Relaxed structures: Al7As5Sb2

One point defect at a time was put into Al7As5Sb2: Sb vacancy; O interstitial. The perfect cell has 28 atoms. Its lattice was held, and the atoms relaxed.

A neutral Sb vacancy in Al7As5Sb2 (I-4m2), 28-atom cell, relaxed in r2SCAN:
27
Lattice="4.1186 4.1186 0 4.1186 -4.1186 0 -2.0593 -2.0593 -20.3461" pbc="T T T"
As 2.059 -4.119 -19
As 2.059 0 -18.993
Al 2.063 -2.064 -17.578
Al 6.174 -2.054 -17.578
As 0 -2.059 -16.16
As 4.119 -2.059 -16.155
Al 0.023 -0.001 -14.733
Al 4.095 0.001 -14.733
Sb 2.059 -4.119 -13.116
Sb 2.059 0 -13.037
Al 2.06 -2.111 -11.417
Al 6.178 -2.008 -11.417
As 4.119 -2.059 -9.985
As 4.119 2.059 -9.985
Al 0.232 0 -8.569
Al 3.887 0 -8.569
Sb 6.178 0 -7.185
Al 2.059 -1.874 -5.757
Al 2.059 1.874 -5.757
As 4.119 -2.059 -4.339
As 4.119 2.059 -4.339
Al 4.076 -4.118 -2.91
Al 4.161 0 -2.91
As 2.059 0 -1.518
As 6.178 0 -1.461
Al 2.058 -2.044 -0.068
Al 2.061 2.044 -0.068

A neutral Sb vacancy in Al7As5Sb2 (I-4m2), 28-atom cell, relaxed in PBEsol:
27
Lattice="4.1147 4.1147 0 4.1147 -4.1147 0 -2.0573 -2.0573 -20.297" pbc="T T T"
As 2.057 -4.115 -18.965
As 2.057 0 -18.953
Al 2.063 -2.065 -17.534
Al 6.167 -2.05 -17.534
As 0 -2.057 -16.111
As 4.115 -2.057 -16.102
Al 0.034 -0.003 -14.677
Al 4.081 0.003 -14.677
Sb 2.057 -4.115 -13.071
Sb 2.057 0 -12.959
Al 2.058 -2.125 -11.351
Al 6.172 -1.99 -11.351
As 4.115 -2.057 -9.913
As 4.115 2.057 -9.913
Al 0.279 0 -8.491
Al 3.836 0 -8.491
Sb 6.172 0 -7.172
Al 2.057 -1.825 -5.802
Al 2.057 1.825 -5.802
As 4.115 -2.057 -4.378
As 4.115 2.057 -4.378
Al 4.059 -4.114 -2.943
Al 4.17 -0.001 -2.943
As 2.057 0 -1.556
As 6.172 0 -1.474
Al 2.054 -2.036 -0.087
Al 2.06 2.036 -0.087

A neutral O interstitial in Al7As5Sb2 (I-4m2), 28-atom cell, relaxed in r2SCAN:
29
Lattice="4.1186 4.1186 0 4.1186 -4.1186 0 -2.0593 -2.0593 -20.3461" pbc="T T T"
As 2.06 -4.203 -18.966
As 2.059 -0.094 -19.033
Al 2.06 -2.107 -17.631
Al 2.059 1.932 -17.65
As -0.011 -2.169 -16.265
As 4.129 -2.168 -16.264
Al 3.912 -4.244 -14.866
Al 4.326 -0.125 -14.866
Sb 2.059 0.483 -13.789
Sb 2.06 -4.032 -12.964
O 2.059 -0.122 -11.742
Al 2.06 -1.852 -11.358
Al 2.059 1.71 -11.418
As 4.132 -2.158 -10.064
As 4.105 1.96 -10.065
Al -0.034 -0.1 -8.699
Al 4.152 -0.098 -8.699
Sb 2.059 -0.105 -7.123
Sb 6.178 -0.092 -7.064
Al 2.062 -2.141 -5.487
Al 2.057 1.945 -5.499
As 4.122 -2.154 -4.112
As 4.116 1.963 -4.121
Al -0.004 -0.1 -2.754
Al 4.123 -0.09 -2.751
As 2.058 -0.094 -1.388
As 6.18 -0.093 -1.381
Al 2.043 1.965 -0.023
Al 6.194 1.968 -0.022

A neutral O interstitial in Al7As5Sb2 (I-4m2), 28-atom cell, relaxed in PBEsol:
29
Lattice="4.1147 4.1147 0 4.1147 -4.1147 0 -2.0573 -2.0573 -20.297" pbc="T T T"
As 2.057 -0.108 -18.991
As 2.058 -4.217 -18.905
Al 2.059 -2.116 -17.585
Al 2.056 1.906 -17.597
As -0.007 -2.21 -16.218
As 4.122 -2.209 -16.215
Al 3.897 -4.291 -14.819
Al 4.33 -0.174 -14.819
Sb 2.055 0.527 -13.798
Sb 2.056 -4.036 -12.908
O 2.058 -0.072 -11.729
Al 2.058 -1.811 -11.358
Al 2.057 1.748 -11.383
As 4.119 -2.131 -10.044
As 4.111 1.984 -10.046
Al -0.038 -0.077 -8.682
Al 4.153 -0.074 -8.682
Sb 2.058 -0.093 -7.115
Sb 6.172 -0.084 -7.043
Al 2.061 -2.127 -5.477
Al 2.054 1.946 -5.486
As 4.117 -2.152 -4.101
As 4.113 1.961 -4.115
Al -0.006 -0.104 -2.747
Al 4.121 -0.09 -2.744
As 2.056 -0.103 -1.385
As 6.174 -0.102 -1.374
Al 2.036 1.951 -0.018
Al 6.193 1.956 -0.017
